Relaxed structures: Hg5Se2Te3

Films of Hg5Se2Te3 with (100) faces were cut to different thicknesses. Each has the bulk's composition, and bare surfaces. Indices refer to the conventional cell of the ordered crystal (I-4m2). On the cubic axes of the simpler crystal in which Se and Te aren't told apart, (100) is of the type {110}. The in-plane lattice was held at the bulk's, and all atoms relaxed.

Hg5Se2Te3 (I-4m2), relaxed in r2SCAN (VASP):
{"group": "I-4m2", "cell": {"a": 4.56, "c": 31.902}, "sites": [["Hg", "2a", 0, 0, 0], ["Hg", "4e", 0, 0, 0.1977], ["Hg", "4e", 0, 0, 0.3949], ["Se", "4f", 0, 0.5, 0.1514], ["Te", "2d", 0, 0.5, 0.75], ["Te", "4f", 0, 0.5, 0.5527]]}

The (100) surface of Hg5Se2Te3 (I-4m2), 4.5 Å film, relaxed in r2SCAN (VASP):
20
Lattice="4.5599 0 0 0 31.9023 0 0 0 15.2602" pbc="T T F"
Te 0 17.312 6.108
Te 0 23.718 6.125
Te 0 30.106 6.119
Se 0 10.931 6.442
Se 0 4.529 6.461
Hg 2.28 16.154 7.241
Hg 2.28 22.504 7.179
Hg 2.28 28.883 7.164
Hg 2.28 9.871 7.344
Hg 2.28 3.477 7.376
Hg 0 19.428 7.885
Hg 0 25.822 7.916
Hg 0 0.203 8.019
Hg 0 6.553 8.082
Hg 0 12.932 8.096
Se 2.28 20.48 8.799
Se 2.28 26.883 8.818
Te 2.28 7.767 9.135
Te 2.28 14.155 9.141
Te 2.28 1.361 9.152

The (100) surface of Hg5Se2Te3 (I-4m2), 4.5 Å film, relaxed in PBEsol (Quantum ESPRESSO):
20
Lattice="4.5224 0 0 0 31.6563 0 0 0 15.2602" pbc="T T F"
Te 0 17.176 6.109
Te 0 23.541 6.132
Te 0 29.878 6.113
Se 0 10.854 6.449
Se 0 4.491 6.469
Hg 2.261 16.021 7.238
Hg 2.261 22.322 7.178
Hg 2.261 28.653 7.155
Hg 2.261 9.807 7.339
Hg 2.261 3.452 7.373
Hg 0 19.28 7.887
Hg 0 25.636 7.921
Hg 0 0.192 8.023
Hg 0 6.494 8.082
Hg 0 12.825 8.105
Se 2.261 20.319 8.791
Se 2.261 26.682 8.811
Te 2.261 7.713 9.128
Te 2.261 14.05 9.147
Te 2.261 1.348 9.151

The (100) surface of Hg5Se2Te3 (I-4m2), 6.8 Å film, relaxed in r2SCAN (VASP):
30
Lattice="4.5599 0 0 0 31.9023 0 0 0 17.5203" pbc="T T F"
Te 0 17.754 6.215
Te 0 23.91 6.228
Te 0 30.128 6.257
Se 0 4.756 6.406
Se 0 11.182 6.404
Hg 2.28 3.536 6.985
Hg 2.28 9.963 6.979
Hg 2.28 16.348 6.952
Hg 2.28 22.536 7.004
Hg 2.28 28.75 7.023
Te 2.28 1.359 8.76
Hg 0 6.018 8.76
Te 2.28 7.792 8.76
Hg 0 12.44 8.76
Te 2.28 14.218 8.76
Hg 0 18.958 8.76
Se 2.28 20.57 8.76
Hg 0 25.154 8.76
Se 2.28 26.766 8.76
Hg 0 31.457 8.76
Hg 2.28 3.536 10.535
Hg 2.28 9.963 10.542
Hg 2.28 22.536 10.516
Hg 2.28 28.75 10.498
Hg 2.28 16.348 10.569
Se 0 4.756 11.114
Se 0 11.182 11.116
Te 0 17.754 11.305
Te 0 23.91 11.292
Te 0 30.128 11.263

The (100) surface of Hg5Se2Te3 (I-4m2), 6.8 Å film, relaxed in PBEsol (Quantum ESPRESSO):
30
Lattice="4.5224 0 0 0 31.6563 0 0 0 17.5203" pbc="T T F"
Te 0 17.61 6.234
Te 0 23.729 6.248
Te 0 29.904 6.279
Se 0 4.728 6.423
Se 0 11.093 6.418
Hg 2.261 3.524 7.001
Hg 2.261 9.89 6.993
Hg 2.261 16.207 6.975
Hg 2.261 22.357 7.035
Hg 2.261 28.526 7.052
Te 2.261 1.351 8.76
Hg 0 5.977 8.76
Te 2.261 7.726 8.76
Hg 0 12.328 8.76
Te 2.261 14.083 8.76
Hg 0 18.825 8.76
Se 2.261 20.395 8.76
Hg 0 24.981 8.76
Se 2.261 26.548 8.76
Hg 0 31.239 8.76
Hg 2.261 3.524 10.519
Hg 2.261 9.89 10.527
Hg 2.261 16.207 10.546
Hg 2.261 22.357 10.486
Hg 2.261 28.526 10.468
Se 0 4.728 11.097
Se 0 11.093 11.102
Te 0 29.904 11.242
Te 0 17.61 11.286
Te 0 23.729 11.272

The (100) surface of Hg5Se2Te3 (I-4m2), 9.0 Å film, relaxed in r2SCAN (VASP):
40
Lattice="4.5599 0 0 0 31.9023 0 0 0 19.7805" pbc="T T F"
Se 0 4.611 6.029
Te 0 29.807 6.111
Se 0 11.138 6.188
Te 0 17.693 6.361
Te 0 23.698 6.447
Hg 2.28 3.528 6.882
Hg 2.28 10.01 6.973
Hg 2.28 16.376 7.31
Hg 2.28 28.683 7.278
Hg 2.28 22.504 7.534
Hg 0 6.38 7.939
Hg 0 31.862 7.95
Hg 0 12.822 8.177
Hg 0 25.563 8.502
Hg 0 19.339 8.589
Te 2.28 1.437 8.699
Te 2.28 7.833 8.687
Te 2.28 14.216 9.035
Se 2.28 26.875 9.15
Se 2.28 20.602 9.323
Se 0 4.651 10.458
Se 0 10.924 10.631
Te 0 30.168 10.745
Te 0 17.388 11.082
Te 0 23.784 11.093
Hg 2.28 3.387 11.191
Hg 2.28 9.611 11.279
Hg 2.28 28.773 11.603
Hg 2.28 15.911 11.83
Hg 2.28 22.331 11.841
Hg 0 6.552 12.247
Hg 0 0.425 12.47
Hg 0 12.732 12.502
Hg 0 25.961 12.808
Hg 0 19.479 12.899
Te 2.28 7.746 13.333
Te 2.28 1.741 13.42
Se 2.28 27.089 13.593
Te 2.28 13.856 13.669
Se 2.28 20.562 13.751

The (100) surface of Hg5Se2Te3 (I-4m2), 9.0 Å film, relaxed in PBEsol (Quantum ESPRESSO):
40
Lattice="4.5224 0 0 0 31.6563 0 0 0 19.7805" pbc="T T F"
Se 0 4.641 6.092
Te 0 29.635 6.156
Se 0 11.099 6.256
Te 0 17.583 6.378
Te 0 23.558 6.461
Hg 2.261 3.541 6.872
Hg 2.261 9.958 6.973
Hg 2.261 16.254 7.287
Hg 2.261 28.474 7.273
Hg 2.261 22.338 7.509
Hg 0 6.241 8.144
Hg 0 31.541 8.151
Hg 0 12.62 8.368
Hg 0 25.299 8.617
Te 2.261 1.462 8.698
Te 2.261 7.797 8.7
Hg 0 19.094 8.702
Te 2.261 14.133 9.044
Se 2.261 26.678 9.132
Se 2.261 20.448 9.284
Se 0 4.62 10.497
Se 0 10.85 10.649
Te 0 29.961 10.736
Hg 2.261 3.265 11.078
Te 0 17.291 11.082
Te 0 23.626 11.081
Hg 2.261 9.47 11.163
Hg 2.261 28.448 11.413
Hg 2.261 15.712 11.63
Hg 2.261 22.069 11.637
Hg 0 6.509 12.271
Hg 0 0.425 12.493
Hg 0 12.646 12.508
Hg 0 25.786 12.807
Hg 0 19.369 12.908
Te 2.261 7.73 13.32
Te 2.261 1.755 13.402
Se 2.261 26.927 13.524
Te 2.261 13.807 13.625
Se 2.261 20.469 13.689
